Relaxed structures: Ta7Co6

Shear strain was applied to Ta7Co6 between [0001] and [11-20]. The strain is the decrease of the right angle between them, in hundredths of a radian. Only the atoms relaxed in the strained cells.

Ta7Co6 (R-3m), +0.75% shear strain between [0001] and [11-20], relaxed in PBEsol (VASP):
{"group": "P-1", "cell": {"a": 4.903, "b": 4.903, "c": 9.08, "alpha": 74.55, "beta": 89.8, "gamma": 60.0}, "sites": [["Co", "2i", 0.0911, 0.3282, 0.7645], ["Co", "2i", 0.0913, 0.8166, 0.7644], ["Co", "2i", 0.4197, 0.6721, 0.2354], ["Ta", "1a", 0, 0, 0], ["Ta", "2i", 0.1663, 0.6674, 0.4988], ["Ta", "2i", 0.3452, 0.3091, 0.0371], ["Ta", "2i", 0.4501, 0.1001, 0.3493]]}

Ta7Co6 (R-3m), +1.5% shear strain between [0001] and [11-20], relaxed in PBEsol (VASP):
{"group": "P-1", "cell": {"a": 4.903, "b": 4.903, "c": 9.062, "alpha": 74.73, "beta": 89.59, "gamma": 60.0}, "sites": [["Co", "2i", 0.0902, 0.3291, 0.7645], ["Co", "2i", 0.0906, 0.817, 0.7643], ["Co", "2i", 0.42, 0.6715, 0.2353], ["Ta", "1a", 0, 0, 0], ["Ta", "2i", 0.1663, 0.6674, 0.4988], ["Ta", "2i", 0.3447, 0.3096, 0.037], ["Ta", "2i", 0.4505, 0.0998, 0.3493]]}

Ta7Co6 (R-3m), +2.25% shear strain between [0001] and [11-20], relaxed in PBEsol (VASP):
{"group": "P-1", "cell": {"a": 4.903, "b": 4.903, "c": 9.045, "alpha": 74.91, "beta": 89.38, "gamma": 60.0}, "sites": [["Co", "2i", 0.0893, 0.3299, 0.7645], ["Co", "2i", 0.0899, 0.8174, 0.7642], ["Co", "2i", 0.4204, 0.671, 0.2352], ["Ta", "1a", 0, 0, 0], ["Ta", "2i", 0.1663, 0.6675, 0.4988], ["Ta", "2i", 0.3441, 0.3102, 0.037], ["Ta", "2i", 0.4508, 0.0995, 0.3493]]}
